Tetragonal Ba4CuAuBi2 from first principles

Ba4CuAuBi2 was modelled from Ba2AuP (Fm-3m) by replacing P by As, then making a 1 + 1 superlattice of Au and Cu (001) planes (on the ordered crystal's own axes), then replacing As by Bi.

Method
The geometry is from HSE06 (VASP, 520 eV cutoff) under symmetry constraints. Single-point runs followed with the hybrid HSE12s (VASP). Values from LDA+U (VASP; U = 4 eV on Cu d) and the machine-learned potential PET-OMat-S follow a separate relaxation.

Computing times, on virtual CPUs of a shared Intel Xeon server
Method | k-points | One run
HSE06 (VASP) | 3×3×2 | 6.9 min on 8 CPUs
r2SCAN (VASP) | 4×4×3 | 6 min on 2 CPUs
LDA+U (VASP) | 4×4×3 | 2.7 min on 1 CPU
rSCAN (VASP) | 4×4×3 | 4 min on 6 CPUs
HSE12s (VASP) | 3×3×2 | 4.5 min on 12 CPUs
PET-OMat-S | n/a | under 1 s on 1 CPU
One run is the wall time to compute the 8-atom cell from scratch, at fixed geometry with those k-points, plus any analysis of its bands, orbitals and charges, which differs between methods. Semilocal runs correct the energies, forces and stresses of HSE06 (VASP) and HSE12s (VASP) for a coarse k-mesh, and a single run's time leaves them out.

Spin-orbit coupling is left out of the properties listed below, though the crystal holds Bi. HSE12s is a refit of the screened hybrid HSE06, with more exact exchange of half the range. The HSE06 k-mesh is coarse, which can put its gap about 0.05 eV off.

Structure
The crystal is tetragonal (P4/mmm). Its primitive cell in POSCAR format:
Ba4CuAuBi2
1.0
0.001 -5.909 0.0004
-5.909 -0.001 -0.0004
0.0005 -0.0005 -8.369
Bi Ba Cu Au
2 4 1 1
Direct
0.5 0.5 0
0 0 0.5
0.5 0 0.7493
0 0.5 0.2507
0 0.5 0.7493
0.5 0 0.2507
0 0 0
0.5 0.5 0.5

Stability
At 0 K, PBEsol in the program GPAW finds no imaginary vibration at the zone centre.

Properties
Property | Method and value
Band gap (eV) | HSE06 gives 0.44, LDA+U gives 0.09, HSE12s gives 0.35
Formation energy (eV/atom) | HSE06 gives −0.803, PET-OMat-S gives −0.661
Volume per atom (Å³) | HSE06 gives 36.53, LDA+U gives 33.05, PET-OMat-S gives 37.20
Bulk modulus (GPa) | PET-OMat-S gives 27
Harmonic-mean electron mass (m_e) | HSE06 gives 0.150, HSE12s gives 0.151
Harmonic-mean hole mass (m_e) | HSE06 gives 0.15, HSE12s gives 0.14

In HSE06 the gap is indirect.